Relaxed structures: MnNi5Ga2

In MnNi5Ga2, a fraction x of the Ga atoms was replaced by Al. Every composition used one cell of 16 atoms with 4 of these sites, and the atoms and the lattice relaxed.

MnNi5Ga2 (Fmmm), spin-polarized, relaxed in PBEsol (VASP):
{"group": "Fmmm", "cell": {"a": 5.247, "b": 5.248, "c": 13.179}, "sites": [["Ga", "8i", 0, 0, 0.2513], ["Mn", "4a", 0, 0, 0], ["Ni", "4b", 0, 0, 0.5], ["Ni", "16j", 0.25, 0.25, 0.1259]]}

MnNi5AlGa (Fmm2), spin-polarized, relaxed in PBEsol (VASP):
{"group": "Fmm2", "cell": {"a": 5.247, "b": 5.248, "c": 13.13}, "sites": [["Al", "4a", 0, 0, 0.7489], ["Ga", "4a", 0, 0, 0.2511], ["Mn", "4a", 0, 0, 0.0003], ["Ni", "4a", 0, 0, 0.4999], ["Ni", "8b", 0.25, 0.25, 0.1264], ["Ni", "8b", 0.25, 0.25, 0.3736]]}

MnNi5Al2 (I4/mmm), spin-polarized, relaxed in PBEsol (VASP):
{"group": "I4/mmm", "cell": {"a": 3.751, "c": 12.836}, "sites": [["Al", "4e", 0, 0, 0.2511], ["Mn", "2a", 0, 0, 0], ["Ni", "2b", 0, 0, 0.5], ["Ni", "8g", 0, 0.5, 0.1273]]}
